Relaxed structures: PdBr2

The amount of Te in PdBr2 was varied, by putting it in place of one Br atom in cells of 36, 24 and 12 atoms. In each cell the atoms and the lattice relaxed.

PdBr2 (C2/c), relaxed in rVV10 (Quantum ESPRESSO):
{"group": "C2/c", "cell": {"a": 12.692, "b": 3.917, "c": 6.729, "beta": 102.06}, "sites": [["Br", "8f", 0.1371, 0.3156, 0.8043], ["Pd", "4b", 0, 0.5, 0]]}

PdBr2 (C2/c), relaxed in r2SCAN+rVV10 (VASP):
{"group": "C2/c", "cell": {"a": 12.853, "b": 3.923, "c": 6.53, "beta": 101.48}, "sites": [["Br", "8f", 0.1327, 0.3129, 0.3021], ["Pd", "4b", 0, 0.5, 0]]}

Te substituting for Br in PdBr2 (C2/c), 4.17% Te, spin-polarized, relaxed in PBE+D3(BJ) (VASP):
36
Lattice="-5.4189 5.7438 6.0081 5.2476 6.0286 -6.4197 -7.7734 -5.5622 -6.003" pbc="T T T"
Br 0.319 3.553 -8.068
Br -6.242 3.674 -8.06
Br -6.218 -0.264 -7.929
Br -3.002 1.202 -7.862
Pd -1.308 4.143 -6.331
Pd 1.986 4.087 -6.35
Pd -4.596 4.225 -6.327
Pd -4.567 0.292 -6.205
Br -6.355 7.272 -4.895
Br 0.278 7.198 -4.849
Br 0.33 3.234 -4.743
Br -6.276 3.376 -4.748
Br -6.225 -0.551 -4.593
Br -2.936 4.749 -4.6
Br 3.641 4.651 -4.631
Br -2.899 0.784 -4.475
Br -5.053 5.382 -1.981
Br -1.635 6.827 -1.861
Br -11.591 1.541 -1.809
Br -4.995 1.531 -1.757
Br -1.673 2.882 -1.663
Br -8.256 2.978 -1.627
Br -1.611 -1.068 -1.538
Br -8.176 -0.946 -1.498
Pd -0.136 9.816 -0.35
Pd -3.353 5.849 -0.255
Pd -6.738 5.92 -0.252
Pd -0.087 5.892 -0.204
Pd -0.034 1.967 -0.081
Pd -9.931 2.084 -0.065
Pd -3.34 2.091 -0.033
Pd -6.597 2.166 0.001
Te -5.07 4.839 1.294
Br -1.751 6.423 1.52
Br -8.315 2.626 1.701
Br -1.642 2.572 1.667

Te substituting for Br in PdBr2 (C2/c), 6.25% Te, relaxed in PBE+D3(BJ) (VASP):
24
Lattice="5.5249 -1.9577 -5.8694 -1.8052 6.4446 -6.4236 7.9024 0.9743 5.9449" pbc="T T T"
Br 6.839 3.649 -8.098
Br 3.452 5.184 -7.755
Br 3.823 1.478 -7.256
Pd 8.46 3.738 -6.258
Pd 1.723 4.285 -6.277
Pd 5.153 4.143 -6.217
Pd 5.316 0.057 -5.914
Br 6.743 2.837 -4.749
Br 6.958 -1.144 -4.527
Br 10.143 3.737 -4.468
Br 3.304 4.396 -4.414
Br 3.607 0.165 -4.146
Br 7.976 5.149 -2.147
Br 8.265 1.162 -1.896
Br 1.44 1.755 -1.864
Br 4.693 6.618 -1.843
Br 4.87 2.71 -1.607
Pd 6.286 5.422 -0.385
Pd 9.912 1.08 -0.073
Pd 6.513 1.405 -0.149
Pd 3.177 1.743 -0.115
Br 7.883 4.276 1.094
Te 8.048 -0.053 1.228
Br 4.882 1.74 1.657

Te substituting for Br in PdBr2 (C2/c), 6.25% Te, relaxed in r2SCAN+rVV10 (VASP):
24
Lattice="5.5257 -1.9546 -5.9371 -1.8251 6.4663 -6.5267 7.9019 0.9368 6.0239" pbc="T T T"
Br 6.832 3.684 -8.174
Br 3.433 5.179 -7.85
Br 3.822 1.464 -7.358
Pd 1.716 4.293 -6.356
Pd 8.454 3.707 -6.339
Pd 5.146 4.164 -6.306
Pd 5.31 0.061 -6.001
Br 6.722 2.851 -4.832
Br 6.946 -1.125 -4.598
Br 10.125 3.688 -4.546
Br 3.303 4.373 -4.505
Br 3.595 0.144 -4.245
Br 7.97 5.148 -2.141
Br 8.25 1.177 -1.906
Br 1.439 1.78 -1.871
Br 4.683 6.572 -1.85
Br 4.857 2.685 -1.622
Pd 6.278 5.399 -0.383
Pd 6.503 1.399 -0.156
Pd 9.9 1.054 -0.089
Pd 3.165 1.74 -0.124
Br 7.877 4.277 1.105
Te 8.038 -0.035 1.222
Br 4.866 1.704 1.645

Te substituting for Br in PdBr2 (C2/c), 12.5% Te, relaxed in PBE+D3(BJ) (VASP):
12
Lattice="-1.0323 2.7583 -6.5628 6.1353 3.6826 -0.7591 6.3968 -4.0606 0.2555" pbc="T T T"
Pd 8.254 4.244 -7.159
Pd 5.163 4.409 -7.01
Pd 8.412 0.822 -6.675
Te 6.711 2.907 -5.625
Br 6.96 -0.73 -5.356
Br 10.12 0.871 -4.826
Br 3.729 0.988 -4.567
Br 7.647 1.163 -2.436
Br 1.501 1.612 -2.32
Br 4.752 3.279 -1.867
Br 4.617 -0.72 -1.348
Pd 6.366 -1.993 -0.025

Te substituting for Br in PdBr2 (C2/c), 12.5% Te, relaxed in rVV10 (Quantum ESPRESSO):
12
Lattice="-1.0968 2.7964 -6.5669 6.3305 3.7258 -0.7332 6.6238 -4.1422 0.272" pbc="T T T"
Pd 8.513 4.299 -7.124
Pd 5.3 4.476 -6.984
Pd 8.671 0.765 -6.667
Te 6.899 2.97 -5.554
Br 7.152 -0.757 -5.311
Br 10.398 0.819 -4.784
Br 3.843 0.961 -4.538
Br 7.919 1.209 -2.41
Br 1.534 1.655 -2.343
Br 4.891 3.278 -1.884
Br 4.812 -0.767 -1.365
Pd 6.592 -2.039 -0.002
